AsGa3N4 (P3m1)

AsGa3N4 was modelled from InGa3N4 (P3m1) by replacing In by As.

We optimised the atoms and lattice with plane-wave PBEsol in VASP, keeping the symmetry. We then ran G0W0@PBE (VASP) and rSCAN (GPAW) on the result. For comparison we relaxed it with the machine-learned potential PET-OMat-S.

Computing times, on virtual CPUs of a shared server
Method | k-points | One run
PBEsol (VASP) | 9×9×2 | not given
rSCAN (GPAW) | 9×9×2 | 3 min on 2 CPUs
PBE0@PBE (GPAW) | 5×5×1 | 39 s on 2 CPUs
G0W0@PBE (VASP) | 4×4×1 | not given
PET-OMat-S | n/a | under 1 s on 1 CPU
One run is the wall time to compute the 8-atom cell from scratch, at fixed geometry with those k-points, plus any analysis of its bands, orbitals and charges, which differs between methods.

A machine-learned potential finds that this structure, once disturbed, distorts and gains at least 60 meV per atom. The G0W0@PBE k-mesh misses a band edge, which was reached by a step of 0.11 eV along the PBEsol bands.

Band gap (eV): PBEsol gives 0.08, G0W0@PBE gives 0.38, rSCAN gives 0.17
Formation energy (eV/atom): PBEsol gives −0.172, PET-OMat-S gives −0.088
Volume per atom (Å³): PBEsol gives 12.39, PET-OMat-S gives 12.87
Highest TO phonon at Γ (cm⁻¹): PBEsol gives 612, PET-OMat-S gives 602

The hybrid PBE0@PBE in the program GPAW disagrees on the band gap, giving 1.35 eV.

At 0 K, PBEsol finds it unstable, with imaginary vibration at the zone centre (down to 27i cm⁻¹).

The crystal is trigonal, P3m1 (No. 156), with a = 3.204 Å, c = 11.147 Å. Its sites are N 1a (0, 0, 0.9106), 1a (0, 0, 0.4509), 1b (1/3, 2/3, 0.6807), 1b (1/3, 2/3, 0.2231); Ga 1a (0, 0, 0.7299), 1a (0, 0, 0.2691), 1b (1/3, 2/3, 0.4993); As 1b (1/3, 2/3, 0.9947). Ga has 4 N at 1.92 to 2.03 Å; As has 4 N at 2.07 to 2.55 Å.